Relaxed structures: InAlGa2O6

In InAlGa2O6, every O atom was replaced by S or Se. Each began in the structure of InAlGa2O6, and the atoms and the lattice relaxed within its symmetry.

InAlGa2S6 (Cm), relaxed in PBEsol (VASP):
{"group": "Cm", "cell": {"a": 15.681, "b": 3.679, "c": 7.069, "beta": 101.86}, "sites": [["Al", "2a", 0.1562, 0.5, 0.3033], ["Ga", "2a", 0.0923, 0, 0.7967], ["Ga", "2a", 0.4169, 0.5, 0.1896], ["In", "2a", 0.3424, 0, 0.6703], ["S", "2a", 0.0003, 0.5, 0.2868], ["S", "2a", 0.0083, 0.5, 0.7922], ["S", "2a", 0.1659, 0, 0.5453], ["S", "2a", 0.1753, 0, 0.1035], ["S", "2a", 0.3206, 0.5, 0.9051], ["S", "2a", 0.3217, 0.5, 0.4074]]}

InAlGa2Se6 (Cm), relaxed in PBEsol (VASP):
{"group": "Cm", "cell": {"a": 16.51, "b": 3.865, "c": 7.462, "beta": 101.88}, "sites": [["Al", "2a", 0.1543, 0.5, 0.2971], ["Ga", "2a", 0.0912, 0, 0.7932], ["Ga", "2a", 0.4173, 0.5, 0.1834], ["In", "2a", 0.3443, 0, 0.664], ["Se", "2a", 0.0002, 0.5, 0.3042], ["Se", "2a", 0.0069, 0.5, 0.8143], ["Se", "2a", 0.1657, 0, 0.5426], ["Se", "2a", 0.1799, 0, 0.0989], ["Se", "2a", 0.319, 0.5, 0.8987], ["Se", "2a", 0.3213, 0.5, 0.4035]]}
